Relaxed structures: YRu2GeAs

In YRu2GeAs, every Ru atom was replaced by Cu, Rh or Os. Each began in the structure of YRu2GeAs, and the atoms and the lattice relaxed within its symmetry.

YRu2GeAs (I4mm), relaxed in PBEsol (our DFT code):
{"group": "I4mm", "cell": {"a": 4.174, "c": 9.863}, "sites": [["As", "2a", 0, 0, 0.3722], ["Ge", "2a", 0, 0, 0.6286], ["Ru", "4b", 0, 0.5, 0.2523], ["Y", "2a", 0, 0, 0.0007]]}

YRu2GeAs (I4mm), relaxed in SG4 (VASP):
{"group": "I4mm", "cell": {"a": 4.171, "c": 9.87}, "sites": [["As", "2a", 0, 0, 0.3725], ["Ge", "2a", 0, 0, 0.6283], ["Ru", "4b", 0, 0.5, 0.2524], ["Y", "2a", 0, 0, 0.0007]]}

YRu2GeAs (I4mm), relaxed in r2SCAN+SOC (our DFT code):
{"group": "I4mm", "cell": {"a": 4.203, "c": 9.904}, "sites": [["As", "2a", 0, 0, 0.3713], ["Ge", "2a", 0, 0, 0.63], ["Ru", "4b", 0, 0.5, 0.2521], ["Y", "2a", 0, 0, 0.0007]]}

YRu2GeAs (I4mm), relaxed in HSE03 (our DFT code):
{"group": "I4mm", "cell": {"a": 4.195, "c": 9.85}, "sites": [["As", "2a", 0, 0, 0.3703], ["Ge", "2a", 0, 0, 0.6306], ["Ru", "4b", 0, 0.5, 0.2524], ["Y", "2a", 0, 0, 0.0005]]}

YRu2GeAs (I4mm), relaxed in HSE06 (our DFT code):
{"group": "I4mm", "cell": {"a": 4.194, "c": 9.836}, "sites": [["As", "2a", 0, 0, 0.3702], ["Ge", "2a", 0, 0, 0.6308], ["Ru", "4b", 0, 0.5, 0.2524], ["Y", "2a", 0, 0, 0.0004]]}

YCu2GeAs (I4mm), relaxed in PBEsol (our DFT code):
{"group": "I4mm", "cell": {"a": 3.974, "c": 10.488}, "sites": [["As", "2a", 0, 0, 0.3838], ["Cu", "4b", 0, 0.5, 0.2487], ["Ge", "2a", 0, 0, 0.6228], ["Y", "2a", 0, 0, 0.0022]]}

YCu2GeAs (I4mm), relaxed in SG4 (VASP):
{"group": "I4mm", "cell": {"a": 3.972, "c": 10.502}, "sites": [["As", "2a", 0, 0, 0.3843], ["Cu", "4b", 0, 0.5, 0.2489], ["Ge", "2a", 0, 0, 0.6223], ["Y", "2a", 0, 0, 0.0018]]}

YCu2GeAs (I4mm), relaxed in r2SCAN+SOC (our DFT code):
{"group": "I4mm", "cell": {"a": 4.03, "c": 10.463}, "sites": [["As", "2a", 0, 0, 0.3843], ["Cu", "4b", 0, 0.5, 0.2475], ["Ge", "2a", 0, 0, 0.624], ["Y", "2a", 0, 0, 0.003]]}

YCu2GeAs (I4mm), relaxed in HSE06 (our DFT code):
{"group": "I4mm", "cell": {"a": 4.047, "c": 10.487}, "sites": [["As", "2a", 0, 0, 0.3868], ["Cu", "4b", 0, 0.5, 0.2474], ["Ge", "2a", 0, 0, 0.6228], ["Y", "2a", 0, 0, 0.0017]]}

YRh2GeAs (I4mm), relaxed in PBEsol (our DFT code):
{"group": "I4mm", "cell": {"a": 4.061, "c": 10.308}, "sites": [["As", "2a", 0, 0, 0.3836], ["Ge", "2a", 0, 0, 0.6216], ["Rh", "4b", 0, 0.5, 0.2504], ["Y", "2a", 0, 0, 0.0002]]}

YRh2GeAs (I4mm), relaxed in SG4 (VASP):
{"group": "I4mm", "cell": {"a": 4.057, "c": 10.321}, "sites": [["As", "2a", 0, 0, 0.3837], ["Ge", "2a", 0, 0, 0.6212], ["Rh", "4b", 0, 0.5, 0.2506], ["Y", "2a", 0, 0, 0.0002]]}

YRh2GeAs (I4mm), relaxed in r2SCAN+SOC (our DFT code):
{"group": "I4mm", "cell": {"a": 4.098, "c": 10.332}, "sites": [["As", "2a", 0, 0, 0.3837], ["Ge", "2a", 0, 0, 0.6227], ["Rh", "4b", 0, 0.5, 0.2496], ["Y", "2a", 0, 0, 0.0006]]}

YRh2GeAs (I4mm), relaxed in HSE06 (our DFT code):
{"group": "I4mm", "cell": {"a": 4.064, "c": 10.362}, "sites": [["As", "2a", 0, 0, 0.3842], ["Ge", "2a", 0, 0, 0.6219], ["Rh", "4b", 0, 0.5, 0.2499], ["Y", "2a", 0, 0, 0.0002]]}

YOs2GeAs (I4mm), relaxed in PBEsol (our DFT code):
{"group": "I4mm", "cell": {"a": 4.207, "c": 9.839}, "sites": [["As", "2a", 0, 0, 0.3735], ["Ge", "2a", 0, 0, 0.6274], ["Os", "4b", 0, 0.5, 0.2522], ["Y", "2a", 0, 0, 0.0009]]}

YOs2GeAs (I4mm), relaxed in SG4 (VASP):
{"group": "I4mm", "cell": {"a": 4.205, "c": 9.848}, "sites": [["As", "2a", 0, 0, 0.374], ["Ge", "2a", 0, 0, 0.6269], ["Os", "4b", 0, 0.5, 0.2522], ["Y", "2a", 0, 0, 0.0009]]}

YOs2GeAs (I4mm), relaxed in r2SCAN+SOC (our DFT code):
{"group": "I4mm", "cell": {"a": 4.23, "c": 9.875}, "sites": [["As", "2a", 0, 0, 0.3729], ["Ge", "2a", 0, 0, 0.6285], ["Os", "4b", 0, 0.5, 0.2521], ["Y", "2a", 0, 0, 0.0007]]}

YOs2GeAs (I4mm), relaxed in HSE03 (our DFT code):
{"group": "I4mm", "cell": {"a": 4.227, "c": 9.825}, "sites": [["As", "2a", 0, 0, 0.372], ["Ge", "2a", 0, 0, 0.629], ["Os", "4b", 0, 0.5, 0.2523], ["Y", "2a", 0, 0, 0.0005]]}

YOs2GeAs (I4mm), relaxed in HSE06 (our DFT code):
{"group": "I4mm", "cell": {"a": 4.225, "c": 9.813}, "sites": [["As", "2a", 0, 0, 0.3719], ["Ge", "2a", 0, 0, 0.6291], ["Os", "4b", 0, 0.5, 0.2524], ["Y", "2a", 0, 0, 0.0004]]}

YCu2GeAs (I4mm), held on the lattice of YRu2GeAs, relaxed in r2SCAN (our DFT code):
{"group": "I4mm", "cell": {"a": 4.203, "c": 9.906}, "sites": [["As", "2a", 0, 0, 0.381], ["Cu", "4b", 0, 0.5, 0.2466], ["Ge", "2a", 0, 0, 0.6292], ["Y", "2a", 0, 0, 0.0028]]}

YCu2GeAs (I4mm), held on the lattice of YRu2GeAs, relaxed in PBEsol (our DFT code):
{"group": "I4mm", "cell": {"a": 4.174, "c": 9.863}, "sites": [["As", "2a", 0, 0, 0.3794], ["Cu", "4b", 0, 0.5, 0.2478], ["Ge", "2a", 0, 0, 0.6287], ["Y", "2a", 0, 0, 0.0025]]}

YCu2GeAs (I4mm), held on the lattice of YRu2GeAs, relaxed in SG4 (VASP):
{"group": "I4mm", "cell": {"a": 4.171, "c": 9.869}, "sites": [["As", "2a", 0, 0, 0.3796], ["Cu", "4b", 0, 0.5, 0.2481], ["Ge", "2a", 0, 0, 0.6282], ["Y", "2a", 0, 0, 0.0021]]}

YCu2GeAs (I4mm), held on the lattice of YRu2GeAs, relaxed in r2SCAN+SOC (our DFT code):
{"group": "I4mm", "cell": {"a": 4.204, "c": 9.903}, "sites": [["As", "2a", 0, 0, 0.3808], ["Cu", "4b", 0, 0.5, 0.2467], ["Ge", "2a", 0, 0, 0.6291], ["Y", "2a", 0, 0, 0.0029]]}

YCu2GeAs (I4mm), held on the lattice of YRu2GeAs, relaxed in HSE06 (our DFT code):
{"group": "I4mm", "cell": {"a": 4.194, "c": 9.839}, "sites": [["As", "2a", 0, 0, 0.3822], ["Cu", "4b", 0, 0.5, 0.2474], ["Ge", "2a", 0, 0, 0.6277], ["Y", "2a", 0, 0, 0.0015]]}
